Relaxed structures: Na4ZnCdS4

Films of Na4ZnCdS4 with (001) faces were cut to different thicknesses. Each has the bulk's composition, and bare surfaces. Indices refer to the conventional cell of the ordered crystal (I222). The in-plane lattice was held at the bulk's, and all atoms relaxed.

Na4ZnCdS4 (I222), relaxed in r2SCAN (VASP):
{"group": "I222", "cell": {"a": 6.216, "b": 6.584, "c": 10.908}, "sites": [["Cd", "2a", 0, 0, 0], ["Na", "8k", 0.2318, 0.1427, 0.3585], ["S", "8k", 0.2279, 0.2787, 0.6127], ["Zn", "2b", 0, 0.5, 0.5]]}

The (001) surface of Na4ZnCdS4 (I222), 5.4 Å film, relaxed in r2SCAN (VASP):
10
Lattice="6.5805 0 0 0 6.2164 0 0 0 16.074" pbc="T T F"
Na 0.962 3.24 6.616
Na 5.618 6.085 6.616
S 4.745 3.241 6.765
S 1.835 6.083 6.765
Cd 3.29 1.554 8.037
Zn 3.29 4.662 8.037
S 1.835 3.241 9.309
S 4.745 6.083 9.309
Na 5.618 3.24 9.458
Na 0.962 6.085 9.458

The (001) surface of Na4ZnCdS4 (I222), 5.4 Å film, relaxed in PBEsol (GPAW):
10
Lattice="6.5659 0 0 0 6.1834 0 0 0 16.074" pbc="T T F"
Na 0.967 3.214 6.62
Na 5.599 6.061 6.62
S 4.724 3.216 6.768
S 1.842 6.059 6.768
Cd 3.283 1.546 8.037
Zn 3.283 4.638 8.037
S 1.842 3.216 9.306
S 4.724 6.059 9.306
Na 5.599 3.214 9.454
Na 0.967 6.061 9.454

The (001) surface of Na4ZnCdS4 (I222), 10.9 Å film, relaxed in r2SCAN (VASP):
20
Lattice="6.5805 0 0 0 6.2164 0 0 0 21.5208" pbc="T T F"
Na 0.953 3.244 6.591
Na 5.627 6.08 6.591
S 4.759 3.251 6.754
S 1.822 6.074 6.754
Cd 3.29 1.554 7.977
Zn 3.29 4.662 8.008
S 1.85 3.235 9.262
S 4.73 6.09 9.262
Na 5.617 3.216 9.557
Na 0.964 6.108 9.557
Na 4.254 0.108 11.964
Na 2.327 3 11.964
S 1.44 0.127 12.259
S 5.14 2.981 12.259
Zn 0 1.554 13.513
Cd 0 4.662 13.544
S 5.112 0.143 14.766
S 1.468 2.966 14.766
Na 2.337 0.136 14.93
Na 4.244 2.972 14.93

The (001) surface of Na4ZnCdS4 (I222), 10.9 Å film, relaxed in PBEsol (GPAW):
20
Lattice="6.5659 0 0 0 6.1834 0 0 0 21.5208" pbc="T T F"
Na 0.949 3.222 6.608
Na 5.617 6.053 6.608
S 4.737 3.226 6.768
S 1.829 6.05 6.768
Cd 3.283 1.546 7.991
Zn 3.283 4.638 8.018
S 1.856 3.211 9.265
S 4.709 6.065 9.265
Na 5.609 3.184 9.56
Na 0.956 6.091 9.56
Na 4.239 0.092 11.96
Na 2.327 3 11.96
S 1.427 0.119 12.256
S 5.139 2.973 12.256
Zn 0 1.546 13.503
Cd 0 4.638 13.53
S 5.112 0.134 14.753
S 1.454 2.958 14.753
Na 2.334 0.13 14.913
Na 4.232 2.961 14.913

The (001) surface of Na4ZnCdS4 (I222), 16.3 Å film, relaxed in r2SCAN (VASP):
30
Lattice="6.5805 0 0 0 6.2164 0 0 0 26.9676" pbc="T T F"
Na 0.956 3.25 6.593
Na 5.624 6.074 6.593
S 4.759 3.249 6.759
S 1.822 6.075 6.759
Cd 3.29 1.554 7.984
Zn 3.29 4.662 8.013
S 1.846 3.238 9.261
S 4.734 6.087 9.261
Na 5.621 3.222 9.564
Na 0.959 6.102 9.564
Na 4.238 0.124 11.944
Na 2.343 2.984 11.944
S 1.456 0.137 12.253
S 5.124 2.971 12.253
Zn 0 1.554 13.484
Cd 0 4.662 13.484
S 5.124 0.137 14.715
S 1.456 2.971 14.715
Na 2.343 0.124 15.024
Na 4.238 2.984 15.024
Na 0.959 3.222 17.404
Na 5.621 6.102 17.404
S 4.734 3.238 17.706
S 1.846 6.087 17.706
Cd 3.29 1.554 18.983
Zn 3.29 4.662 18.954
S 1.822 3.249 20.208
S 4.759 6.075 20.208
Na 5.624 3.25 20.375
Na 0.956 6.074 20.375

The (001) surface of Na4ZnCdS4 (I222), 16.3 Å film, relaxed in PBEsol (GPAW):
30
Lattice="6.5659 0 0 0 6.1834 0 0 0 26.9676" pbc="T T F"
Na 0.949 3.222 6.605
Na 5.617 6.053 6.605
S 4.737 3.225 6.765
S 1.829 6.05 6.765
Cd 3.283 1.546 7.987
Zn 3.283 4.638 8.014
S 1.855 3.211 9.26
S 4.711 6.064 9.26
Na 5.608 3.181 9.561
Na 0.958 6.094 9.561
Na 4.223 0.099 11.947
Na 2.343 2.993 11.947
S 1.441 0.128 12.255
S 5.125 2.963 12.255
Zn 0 1.546 13.484
Cd 0 4.638 13.484
S 5.125 0.128 14.712
S 1.441 2.963 14.712
Na 2.343 0.099 15.02
Na 4.223 2.993 15.02
Na 0.958 3.181 17.407
Na 5.608 6.094 17.407
S 4.711 3.211 17.707
S 1.855 6.064 17.707
Cd 3.283 1.546 18.981
Zn 3.283 4.638 18.954
S 1.829 3.225 20.203
S 4.737 6.05 20.203
Na 5.617 3.222 20.362
Na 0.949 6.053 20.362

The (001) surface of Na4ZnCdS4 (I222), 21.8 Å film, relaxed in r2SCAN (VASP):
40
Lattice="6.5805 0 0 0 6.2164 0 0 0 32.4144" pbc="T T F"
Na 0.955 3.242 6.554
Na 5.626 6.082 6.554
S 4.759 3.249 6.725
S 1.822 6.076 6.725
Cd 3.29 1.554 7.955
Zn 3.29 4.662 7.977
S 1.847 3.239 9.232
S 4.733 6.085 9.232
Na 5.617 3.223 9.538
Na 0.963 6.102 9.538
Na 4.242 0.127 11.927
Na 2.338 2.981 11.927
S 1.455 0.138 12.239
S 5.126 2.97 12.239
Zn 0 1.554 13.475
Cd 0 4.662 13.473
S 5.122 0.138 14.705
S 1.459 2.97 14.705
Na 2.341 0.126 15.032
Na 4.239 2.982 15.032
Na 0.949 3.234 17.383
Na 5.631 6.091 17.383
S 4.749 3.247 17.71
S 1.832 6.078 17.71
Cd 3.29 1.554 18.941
Zn 3.29 4.662 18.939
S 1.835 3.246 20.175
S 4.745 6.078 20.175
Na 5.628 3.236 20.487
Na 0.952 6.089 20.487
Na 4.253 0.115 22.877
Na 2.327 2.993 22.877
S 1.443 0.131 23.183
S 5.137 2.977 23.183
Zn 0 1.554 24.438
Cd 0 4.662 24.459
S 5.112 0.141 25.689
S 1.469 2.967 25.689
Na 2.336 0.134 25.86
Na 4.245 2.974 25.86

The (001) surface of Na4ZnCdS4 (I222), 21.8 Å film, relaxed in PBEsol (GPAW):
40
Lattice="6.5659 0 0 0 6.1834 0 0 0 32.4144" pbc="T T F"
Na 0.949 3.222 6.602
Na 5.617 6.053 6.602
S 4.737 3.225 6.762
S 1.829 6.05 6.762
Cd 3.283 1.546 7.984
Zn 3.283 4.638 8.011
S 1.855 3.211 9.257
S 4.711 6.064 9.257
Na 5.608 3.182 9.557
Na 0.958 6.094 9.557
Na 4.222 0.099 11.944
Na 2.344 2.993 11.944
S 1.441 0.128 12.252
S 5.125 2.964 12.252
Zn 0 1.546 13.479
Cd 0 4.638 13.48
S 5.124 0.129 14.707
S 1.442 2.963 14.707
Na 2.341 0.096 15.021
Na 4.224 2.995 15.021
Na 0.942 3.188 17.393
Na 5.624 6.087 17.393
S 4.725 3.221 17.707
S 1.841 6.055 17.707
Cd 3.283 1.546 18.934
Zn 3.283 4.638 18.935
S 1.842 3.22 20.162
S 4.724 6.056 20.162
Na 5.627 3.19 20.47
Na 0.939 6.085 20.47
Na 4.241 0.09 22.857
Na 2.325 3.002 22.857
S 1.428 0.119 23.157
S 5.138 2.972 23.157
Zn 0 1.546 24.404
Cd 0 4.638 24.431
S 5.112 0.134 25.652
S 1.454 2.958 25.652
Na 2.334 0.13 25.812
Na 4.232 2.961 25.812
